Crystal record: HfPb2GeO8 (Immm)

This crystal was built from HfSn2GeO8 (C2/m; itself made from SnO2 by substitution) by replacing Sn by Pb.

Our DFT code relaxed the cell in r2SCAN, with our DFT code's soft PAW datasets, plane waves to 500 eV, Gaussian smearing of 0.02 eV. That geometry also served for the hybrid HSE06 (VASP).

Computing times, on virtual CPUs of a shared AMD EPYC server
Method | k-points | One run
r2SCAN (our DFT code) | 5×5×5 | 28 s on 1 CPU
LAK (VASP) | 5×5×5 | not given
TASK (VASP) | 5×5×5 | not given
HSE06 (VASP) | 3×3×3 | not given
DSH (VASP) | 3×3×3 | not given
One run is the wall time to compute the 12-atom cell from scratch, at fixed geometry with those k-points, plus any analysis of its bands, orbitals and charges, which differs between methods. One run of DSH (VASP) leaves out the run for its permittivity.

Spin-orbit coupling is left out of the properties listed below, though the crystal holds Pb. For the thermal conductivity, force constants were fitted to randomly displaced supercells, with k-meshes of their own, for the phonons' Boltzmann equation with three-phonon, four-phonon and isotope scattering. The crystal is perfect, ordered and at its 0 K volume, and conduction and scattering by electrons are left out. With r2SCAN or PBEsol, half of about 90 measured crystals came within a fifth and nine in ten within a factor of 2, not counting the softest and most anharmonic, for which no value is given. Heat that tunnels between modes is added, by Wigner's formula. A random alloy can conduct several times less than an ordered one, and tens of times less if its masses differ widely.

The crystal is orthorhombic (Immm). Its primitive cell in fractional coordinates:
a, b, c = 5.799, 5.799, 6.426 Å; α, β, γ = 123.65°, 123.65°, 72.03°
O 0.2112 0.2112 0.7112
O 0.3208 0.6792 0.7697
O 0.2039 0.2039 0.2039
O 0.6792 0.3208 0.7697
O 0.3208 0.6792 0.2303
O 0.6792 0.3208 0.2303
O 0.7961 0.7961 0.7961
O 0.7888 0.7888 0.2888
Ge 0.5 0.5 0
Pb 0 0 0.2487
Pb 0 0 0.7513
Hf 0.5 0.5 0.5

At 0 K, r2SCAN finds no imaginary vibration at the zone centre, though the machine-learned potential PET-MAD-S 1.6+D3(BJ) finds a vibration that is very soft or unstable.

Band gap (eV): r2SCAN gives 0.83, HSE06 gives 1.85
Formation energy (eV/atom): r2SCAN gives −1.797
Volume per atom (Å³): r2SCAN gives 12.48
Mean lattice thermal conductivity at 300 K (W/(m K)): r2SCAN gives 9.41

In r2SCAN the gap is direct; the valence edge is mainly O p; the conduction edge is mainly Pb s, O p and O s. The hybrid DSH in the program VASP disagrees on the band gap, giving 2.62 eV. Local-orbital LDA in the program SIESTA disagrees on the band gap, giving 0.07 eV.